Relaxed structures: HfSnS4

In HfSnS4, one S atom in 16 (site 1 of 4) was replaced by P, Cl or As. All runs used one cell of 24 atoms, in which the atoms and the lattice relaxed.

P substituting for S (site 1 of 4) in HfSnS4 (P3m1), 1 in 16, spin-polarized, relaxed in PBE+D3(BJ) (VASP):
{"group": "P3m1", "cell": {"a": 7.266, "c": 11.49}, "sites": [["Hf", "1b", "1/3", "2/3", 0.6274], ["Hf", "3d", 0.3307, 0.1653, 0.6278], ["P", "1a", 0, 0, 0.7588], ["S", "1b", "1/3", "2/3", 0.2517], ["S", "1c", "2/3", "1/3", 0.5027], ["S", "1c", "2/3", "1/3", 0.9929], ["S", "3d", 0.0017, 0.5008, 0.7521], ["S", "3d", 0.1662, 0.3324, 0.9925], ["S", "3d", 0.1671, 0.3342, 0.5012], ["S", "3d", 0.3337, 0.1668, 0.2519], ["Sn", "1a", 0, 0, 0.123], ["Sn", "3d", 0.5002, 0.0004, 0.1223]]}

Cl substituting for S (site 1 of 4) in HfSnS4 (P3m1), 1 in 16, spin-polarized, relaxed in PBE+D3(BJ) (VASP):
{"group": "P3m1", "cell": {"a": 7.25, "c": 11.694}, "sites": [["Cl", "1a", 0, 0, 0.7536], ["Hf", "1b", "1/3", "2/3", 0.6254], ["Hf", "3d", 0.3442, 0.1721, 0.6217], ["S", "1b", "1/3", "2/3", 0.2529], ["S", "1c", "2/3", "1/3", 0.4959], ["S", "1c", "2/3", "1/3", 0.9974], ["S", "3d", 0.165, 0.3299, 0.503], ["S", "3d", 0.1665, 0.3329, 0.9977], ["S", "3d", 0.333, 0.1665, 0.253], ["S", "3d", 0.5014, 0.0028, 0.7489], ["Sn", "1a", 0, 0, 0.1258], ["Sn", "3d", 0.5002, 0.0004, 0.1254]]}

As substituting for S (site 1 of 4) in HfSnS4 (P3m1), 1 in 16, spin-polarized, relaxed in PBE+D3(BJ) (VASP):
{"group": "P3m1", "cell": {"a": 7.276, "c": 11.532}, "sites": [["As", "1a", 0, 0, 0.7693], ["Hf", "1b", "1/3", "2/3", 0.6269], ["Hf", "3d", 0.3341, 0.167, 0.6255], ["S", "1b", "1/3", "2/3", 0.2516], ["S", "1c", "2/3", "1/3", 0.5012], ["S", "1c", "2/3", "1/3", 0.9936], ["S", "3d", 0.0013, 0.5007, 0.7505], ["S", "3d", 0.1664, 0.3328, 0.9932], ["S", "3d", 0.1667, 0.3335, 0.5013], ["S", "3d", 0.3334, 0.1667, 0.2515], ["Sn", "1a", 0, 0, 0.1231], ["Sn", "3d", 0.5003, 0.0006, 0.1227]]}
